Relaxed structures: CdZnTe2

In CdZnTe2, every Cd atom was replaced by Mg, Hg or Pb. Each began in the structure of CdZnTe2, and the atoms and the lattice relaxed within its symmetry.

CdZnTe2 (R-3m), unstable to distortion according to a learned potential, relaxed in r2SCAN (VASP):
{"group": "R-3m", "cell": {"a": 4.164, "c": 20.614}, "sites": [["Cd", "3a", 0, 0, 0], ["Te", "6c", 0, 0, 0.2442], ["Zn", "3b", 0, 0, 0.5]]}

PbZnTe2 (R-3m), unstable to distortion according to a learned potential, relaxed in r2SCAN (VASP):
{"group": "R-3m", "cell": {"a": 4.296, "c": 21.614}, "sites": [["Pb", "3a", 0, 0, 0], ["Te", "6c", 0, 0, 0.2376], ["Zn", "3b", 0, 0, 0.5]]}

HgZnTe2 (R-3m), held on the lattice of CdZnTe2, relaxed in r2SCAN (VASP):
{"group": "R-3m", "cell": {"a": 4.163, "c": 20.615}, "sites": [["Hg", "3a", 0, 0, 0], ["Te", "6c", 0, 0, 0.2418], ["Zn", "3b", 0, 0, 0.5]]}

HgZnTe2 (R-3m), held on the lattice of CdZnTe2, relaxed in PBEsol (VASP):
{"group": "R-3m", "cell": {"a": 4.107, "c": 20.394}, "sites": [["Hg", "3a", 0, 0, 0], ["Te", "6c", 0, 0, 0.2418], ["Zn", "3b", 0, 0, 0.5]]}
